Relaxed structures: Al2PAs

One point defect at a time was put into Al2PAs: Al vacancy (next to 1 As and 3 P); P vacancy; Li interstitial. The perfect cell has 28 atoms. Its lattice was held, and the atoms relaxed.

A neutral Al vacancy (next to 1 As and 3 P) in Al2PAs (R3m), 28-atom cell, spin-polarized, relaxed in r2SCAN (VASP):
{"group": "R3", "cell": {"a": 10.426, "c": 19.31}, "sites": [["Al", "3a", 0, 0, 0.79], ["Al", "9b", 0.0443, 0.8071, 0.951], ["Al", "9b", 0.0464, 0.8149, 0.4532], ["Al", "9b", 0.1438, 0.4313, 0.2848], ["Al", "9b", 0.1443, 0.4307, 0.7885], ["As", "3a", 0, 0, 0.4009], ["As", "9b", 0.0471, 0.8081, 0.0778], ["As", "9b", 0.1435, 0.4287, 0.4121], ["P", "3a", 0, 0, 0.9123], ["P", "9b", 0.0457, 0.8099, 0.5771], ["P", "9b", 0.1309, 0.4135, 0.9101]]}

A neutral P vacancy in Al2PAs (R3m), 28-atom cell, spin-polarized, relaxed in r2SCAN (VASP):
{"group": "R3", "cell": {"a": 10.426, "c": 19.31}, "sites": [["Al", "3a", 0, 0, 0.4257], ["Al", "3a", 0, 0, 0.9576], ["Al", "9b", 0.0474, 0.8086, 0.5954], ["Al", "9b", 0.0485, 0.81, 0.087], ["Al", "9b", 0.1402, 0.4282, 0.9297], ["Al", "9b", 0.1458, 0.4327, 0.4289], ["As", "3a", 0, 0, 0.552], ["As", "9b", 0.0456, 0.8112, 0.2157], ["As", "9b", 0.1508, 0.4383, 0.5581], ["P", "9b", 0.0468, 0.8103, 0.7189], ["P", "9b", 0.1395, 0.4297, 0.0532]]}

A neutral P vacancy in Al2PAs (R3m), 28-atom cell, spin-polarized, relaxed in PBEsol (GPAW):
{"group": "R3", "cell": {"a": 10.437, "c": 19.33}, "sites": [["Al", "3a", 0, 0, 0.0387], ["Al", "3a", 0, 0, 0.5745], ["Al", "9b", 0.045, 0.2388, 0.7369], ["Al", "9b", 0.0465, 0.2335, 0.2376], ["Al", "9b", 0.1416, 0.7145, 0.0717], ["Al", "9b", 0.1459, 0.7144, 0.5806], ["As", "3a", 0, 0, 0.4482], ["As", "9b", 0.0451, 0.2256, 0.1081], ["As", "9b", 0.1447, 0.7118, 0.4515], ["P", "9b", 0.0433, 0.2377, 0.6132], ["P", "9b", 0.1434, 0.7139, 0.948]]}

A neutral Li interstitial in Al2PAs (R3m), 28-atom cell, relaxed in r2SCAN (VASP):
{"group": "R3", "cell": {"a": 10.426, "c": 19.31}, "sites": [["Al", "3a", 0, 0, 0.2196], ["Al", "3a", 0, 0, 0.715], ["Al", "9b", 0.0485, 0.8054, 0.3804], ["Al", "9b", 0.0501, 0.8134, 0.8879], ["Al", "9b", 0.1393, 0.4243, 0.2218], ["Al", "9b", 0.1427, 0.4291, 0.7155], ["As", "3a", 0, 0, 0.8418], ["As", "9b", 0.0481, 0.8071, 0.5096], ["As", "9b", 0.1442, 0.4288, 0.8424], ["Li", "3a", 0, 0, 0.4672], ["P", "3a", 0, 0, 0.3427], ["P", "9b", 0.0468, 0.8102, 0.0098], ["P", "9b", 0.1423, 0.4295, 0.3435]]}

A neutral Li interstitial in Al2PAs (R3m), 28-atom cell, relaxed in PBEsol (GPAW):
{"group": "R3", "cell": {"a": 10.437, "c": 19.33}, "sites": [["Al", "3a", 0, 0, 0.2852], ["Al", "3a", 0, 0, 0.7806], ["Al", "9b", 0.047, 0.2377, 0.9513], ["Al", "9b", 0.0484, 0.2419, 0.4449], ["Al", "9b", 0.139, 0.7152, 0.2864], ["Al", "9b", 0.1477, 0.7176, 0.7784], ["As", "3a", 0, 0, 0.1584], ["As", "9b", 0.0485, 0.2379, 0.8245], ["As", "9b", 0.1396, 0.7151, 0.157], ["Li", "3a", 0, 0, 0.533], ["P", "3a", 0, 0, 0.6576], ["P", "9b", 0.0462, 0.2371, 0.3231], ["P", "9b", 0.1436, 0.7135, 0.6565]]}
